Relaxed structures: Ge3Si2

In Ge3Si2, one Ge atom in 18 (site 1 of 3) was replaced by Ga or In. All runs used one cell of 30 atoms, in which the atoms and the lattice relaxed.

Ge3Si2 (C2/c), relaxed in r2SCAN:
{"group": "C2/c", "cell": {"a": 5.574, "b": 27.829, "c": 3.938, "beta": 134.95}, "sites": [["Ge", "4e", 0, 0.0734, 0.75], ["Ge", "4e", 0, 0.1253, 0.25], ["Ge", "4e", 0, 0.2759, 0.75], ["Si", "4e", 0, 0.3254, 0.25], ["Si", "4e", 0, 0.4761, 0.75]]}

Ge3Si2 (C2/c), relaxed in PBEsol:
{"group": "C2/c", "cell": {"a": 5.571, "b": 27.79, "c": 3.935, "beta": 134.94}, "sites": [["Ge", "4e", 0, 0.0733, 0.75], ["Ge", "4e", 0, 0.1253, 0.25], ["Ge", "4e", 0, 0.276, 0.75], ["Si", "4e", 0, 0.3254, 0.25], ["Si", "4e", 0, 0.4762, 0.75]]}

Ga substituting for Ge (site 1 of 3) in Ge3Si2 (C2/c), 1 in 18, relaxed in r2SCAN:
30
Lattice="3.9276 3.9267 0 3.9507 -7.8766 0 1.9638 1.9634 -13.977" pbc="T T T"
Si 7.874 -2.97 -13.313
Si 3.935 0.98 -13.313
Si 7.869 0.968 -13.304
Ge 5.912 -2.973 -11.919
Ge 5.897 0.983 -11.919
Ga 5.893 4.906 -11.942
Ge 5.917 -4.954 -10.485
Ge 5.905 -0.995 -10.481
Ge 5.893 2.963 -10.485
Si 3.926 -1.002 -9.1
Si 7.884 -0.989 -9.1
Si 3.93 2.943 -9.1
Ge 3.941 -2.959 -7.709
Ge 7.879 -2.964 -7.723
Ge 3.93 0.974 -7.723
Ge 5.913 -2.965 -6.257
Ge 1.966 0.98 -6.263
Ge 5.897 0.975 -6.257
Si 5.916 -4.934 -4.882
Si 1.966 -0.983 -4.882
Si 5.905 -0.995 -4.881
Ge 3.948 -4.931 -3.497
Ge 3.934 -0.986 -3.497
Ge 3.93 2.943 -3.497
Ge 3.941 -2.959 -2.061
Ge 3.944 -6.899 -2.046
Ge 3.938 0.982 -2.046
Si 5.897 -2.97 -0.657
Si 1.985 -2.948 -0.657
Si 1.966 0.98 -0.661

Ga substituting for Ge (site 1 of 3) in Ge3Si2 (C2/c), 1 in 18, relaxed in PBEsol:
30
Lattice="3.9234 3.9226 0 3.9486 -7.8705 0 1.9617 1.9613 -13.962" pbc="T T T"
Si 7.868 -2.969 -13.298
Si 3.931 0.979 -13.298
Si 7.861 0.966 -13.29
Ge 5.908 -2.973 -11.906
Ge 5.892 0.982 -11.906
Ga 5.887 4.901 -11.934
Ge 5.913 -4.955 -10.477
Ge 5.9 -0.995 -10.472
Ge 5.887 2.964 -10.477
Si 3.923 -1.002 -9.092
Si 7.877 -0.989 -9.092
Si 3.925 2.94 -9.092
Ge 3.938 -2.957 -7.701
Ge 7.872 -2.963 -7.717
Ge 3.927 0.972 -7.717
Ge 1.964 0.979 -6.257
Ge 5.908 -2.964 -6.25
Ge 5.891 0.973 -6.25
Si 5.912 -4.932 -4.876
Si 1.964 -0.981 -4.876
Si 5.9 -0.995 -4.874
Ge 3.946 -4.929 -3.492
Ge 3.931 -0.985 -3.492
Ge 3.925 2.94 -3.492
Ge 3.938 -2.957 -2.057
Ge 3.941 -6.894 -2.039
Ge 3.935 0.981 -2.039
Si 5.891 -2.968 -0.653
Si 1.985 -2.946 -0.653
Si 1.964 0.979 -0.658

In substituting for Ge (site 1 of 3) in Ge3Si2 (C2/c), 1 in 18, relaxed in r2SCAN:
30
Lattice="3.9482 3.9444 0 3.9657 -7.9063 0 1.9741 1.9722 -14.0654" pbc="T T T"
Si 7.808 -2.98 -13.486
Si 4.057 0.987 -13.486
Si 7.907 0.976 -13.391
Ge 5.923 -2.971 -11.992
Ge 5.942 0.978 -11.992
In 5.924 4.929 -12.018
Ge 5.943 -4.876 -10.459
Ge 5.933 -0.996 -10.544
Ge 5.922 2.884 -10.459
Si 3.961 -1.021 -9.126
Si 7.905 -0.972 -9.126
Si 3.95 2.957 -9.101
Ge 3.958 -2.969 -7.718
Ge 7.924 -2.961 -7.746
Ge 3.941 0.969 -7.746
Ge 5.945 -2.979 -6.284
Ge 1.976 0.985 -6.291
Ge 5.92 0.986 -6.284
Si 5.947 -4.957 -4.913
Si 1.97 -0.98 -4.913
Si 5.933 -0.996 -4.912
Ge 3.968 -4.956 -3.535
Ge 3.949 -0.981 -3.535
Ge 3.95 2.957 -3.536
Ge 3.948 -6.935 -2.084
Ge 3.958 -2.969 -2.114
Ge 3.969 0.998 -2.084
Si 2.012 -2.972 -0.692
Si 5.905 -2.965 -0.692
Si 1.976 0.985 -0.722

In substituting for Ge (site 1 of 3) in Ge3Si2 (C2/c), 1 in 18, relaxed in PBEsol:
30
Lattice="3.9442 3.9391 0 3.9643 -7.8984 0 1.9721 1.9696 -14.0439" pbc="T T T"
Si 7.803 -2.979 -13.463
Si 4.053 0.986 -13.463
Si 7.9 0.973 -13.369
Ge 5.919 -2.971 -11.974
Ge 5.937 0.978 -11.974
In 5.918 4.922 -12.007
Ge 5.928 -0.997 -10.531
Ge 5.939 -4.878 -10.447
Ge 5.917 2.885 -10.447
Si 3.96 -1.021 -9.116
Si 7.896 -0.972 -9.116
Si 3.946 2.953 -9.089
Ge 3.956 -2.966 -7.707
Ge 7.917 -2.959 -7.737
Ge 3.939 0.966 -7.737
Ge 5.941 -2.978 -6.273
Ge 1.974 0.983 -6.284
Ge 5.915 0.985 -6.273
Si 5.944 -4.955 -4.905
Si 1.968 -0.977 -4.905
Si 5.928 -0.997 -4.903
Ge 3.967 -4.953 -3.528
Ge 3.945 -0.979 -3.528
Ge 3.946 2.953 -3.529
Ge 3.944 -6.929 -2.075
Ge 3.956 -2.966 -2.108
Ge 3.967 0.997 -2.075
Si 2.012 -2.971 -0.687
Si 5.9 -2.961 -0.687
Si 1.974 0.983 -0.719
